Relaxed structures: RuCoSi4

Films of RuCoSi4 with (110) faces were cut to different thicknesses. Each has the bulk's composition, and bare surfaces. Indices refer to the conventional cell of the ordered crystal (C2/m). The in-plane lattice was held at the bulk's, and all atoms relaxed.

The (110) surface of RuCoSi4 (C2/m), 3.6 Å film, relaxed in PBEsol:
12
Lattice="6.9748 -0.0052 0 -0.5397 6.459 0 0 0 15.9934" pbc="T T F"
Si 4.98 6.227 6.676
Ru 0.389 5.668 6.777
Si 2.808 4.912 6.995
Co 2.509 2.64 7.268
Si 0.395 3.456 7.394
Si 4.593 1.706 7.806
Si 2.38 0.442 8.187
Si 6.039 5.152 8.599
Co 3.925 5.967 8.726
Si 3.625 3.695 8.998
Ru 6.044 2.939 9.217
Si 1.454 2.38 9.317

The (110) surface of RuCoSi4 (C2/m), 7.1 Å film, relaxed in PBEsol:
24
Lattice="6.9748 -0.0052 0 -0.5397 6.459 0 0 0 19.5623" pbc="T T F"
Si 4.787 5.959 6.64
Ru 0.221 5.64 6.871
Si 2.662 4.784 6.956
Co 2.594 2.493 7.396
Si 0.466 3.428 7.361
Si 4.642 1.442 7.808
Si 2.337 0.335 8.183
Si 5.978 5.17 8.795
Si 3.918 3.571 8.874
Co 3.725 5.76 8.854
Si 1.59 2.549 9.393
Ru 6.166 2.774 9.379
Ru 0.806 0.451 10.183
Si 5.382 0.676 10.17
Co 2.708 3.924 10.709
Si 2.514 6.113 10.688
Si 0.455 4.514 10.768
Si 4.635 2.89 11.38
Si 2.331 1.783 11.755
Co 4.379 0.732 12.167
Si 5.967 6.256 12.202
Si 3.771 4.9 12.606
Ru 6.212 4.044 12.692
Si 1.645 3.725 12.922

The (110) surface of RuCoSi4 (C2/m), 10.7 Å film, relaxed in PBEsol:
36
Lattice="6.9748 -0.0052 0 -0.5397 6.459 0 0 0 23.1313" pbc="T T F"
Si 4.741 5.776 6.657
Ru 0.187 5.526 6.923
Si 2.609 4.614 6.981
Co 2.54 2.334 7.442
Si 0.436 3.3 7.35
Si 4.591 1.258 7.818
Si 2.335 0.17 8.207
Si 5.917 4.978 8.801
Si 3.862 3.387 8.91
Co 3.692 5.568 8.89
Ru 6.118 2.598 9.337
Si 1.538 2.405 9.448
Ru 0.722 0.255 10.126
Si 5.326 0.504 10.218
Si 2.412 5.932 10.657
Si 0.351 4.307 10.807
Co 2.729 3.713 10.866
Si 4.758 2.732 11.359
Si 2.214 1.57 11.772
Co 4.243 0.588 12.266
Si 6.081 6.453 12.324
Si 4.02 4.829 12.474
Si 1.645 3.798 12.913
Ru 6.25 4.047 13.005
Si 5.433 1.896 13.684
Ru 0.854 1.704 13.794
Si 3.11 0.915 14.221
Co 2.74 5.193 14.242
Si 0.515 5.782 14.33
Si 4.637 4.131 14.924
Si 2.381 3.044 15.314
Co 4.431 1.968 15.689
Si 6.535 1.002 15.781
Ru 6.245 5.234 16.209
Si 3.823 6.147 16.15
Si 1.691 4.985 16.475
